Computed properties of Co2Pt6Ni (Fmmm)

The starting structure is a calculated one from the Alexandria database (agm005678928).

VASP relaxed the cell in r2SCAN, with PBE PAW potentials (Co, Ni, Pt), a 450 eV cutoff, Gaussian smearing of 0.1 eV. That geometry also served for N12 (VASP). A copy was also relaxed with PBEsol (VASP) and the machine-learned potential PET-OMat-S.

Computing times, on virtual CPUs of a shared Intel Xeon server
Method | k-points | One run
r2SCAN (VASP) | 9×9×9 | not given
PBEsol (VASP) | 9×9×9 | not given
N12 (VASP) | 9×9×9 | not given
PET-OMat-S | n/a | under 1 s on 1 CPU
PBEsol+DMFT (w2dynamics) | 10×10×10 | 18 min on 16 CPUs
One run is the wall time to compute the 9-atom cell from scratch, at fixed geometry with those k-points, plus any analysis of its bands, orbitals and charges, which differs between methods. DMFT's k-points and times are for primitive cells, which can have fewer atoms, and one run covers its bands and all the iterations of its loop.

r2SCAN tends to overstate a metal's moments. N12 is a nonseparable gradient functional of the Minnesota family, fitted to molecules and solids. The density of states is a broadened average over interpolated bands, and can be 20% or more from the value at the Fermi level itself. The spins were started parallel, and another order may lie lower.

Property | r2SCAN | PBEsol | PET-OMat-S | N12
Formation energy (eV/atom) | −0.151 | −0.086 | −0.101 | n/a
Spin moment per atom (μB) | 0.80 | 0.75 | n/a | 0.73
Volume per atom (Å³) | 13.98 | 13.63 | 14.15 | n/a
Bulk modulus (GPa) | n/a | n/a | 203 | n/a
Density of states at E_F (states/eV per atom) | 0.73 | 0.98 | n/a | 1.05

It has no band gap in r2SCAN, and the states at the Fermi level are mainly Pt d and Co d. Dynamical mean-field theory (PBEsol+DMFT in w2dynamics; U = 7.3 eV and J = 0.88 eV on Co d; U = 8.5 eV and J = 0.93 eV on Ni d) describes the paramagnet at 600 K. Such results depend on U and J. The paramagnet is a metal whose quasiparticles are damped, so its mass enhancement is rough. It has a mass enhancement of 2.5 and unscreened d moments of up to 1.5 μB.

At 0 K, PET-OMat-S finds no imaginary vibration in a supercell of 72 atoms.

The crystal is orthorhombic (Fmmm). Its primitive cell in extended XYZ format, in Å:
9
Lattice="3.8435 0 0 -1.9217 -5.6712 0 -1.9217 0 -5.7723" pbc="T T T"
Co 1.922 0 -1.969
Co 0 0 -3.803
Ni 0 0 0
Pt 1.922 -1.776 0
Pt 0 -3.895 0
Pt 0 -3.888 -3.851
Pt 0 -1.783 -1.921
Pt 1.922 -1.783 -3.851
Pt -1.922 -3.888 -1.921